Relaxed structures: Co2NiCu3

In Co2NiCu3, every Cu atom was replaced by Pd, Ag or Pt. Each began in the structure of Co2NiCu3, and the atoms and the lattice relaxed within its symmetry.

Co2NiPd3 (P3m1), held on the lattice of Co2NiCu3, spin-polarized, relaxed in PBEsol (VASP) (doubtful):
{"group": "P3m1", "cell": {"a": 2.469, "c": 12.351}, "sites": [["Co", "1c", "2/3", "1/3", 0.256], ["Co", "1c", "2/3", "1/3", 0.5894], ["Ni", "1b", "1/3", "2/3", 0.737], ["Pd", "1b", "1/3", "2/3", 0.0905], ["Pd", "1b", "1/3", "2/3", 0.4225], ["Pd", "1c", "2/3", "1/3", 0.9047]]}
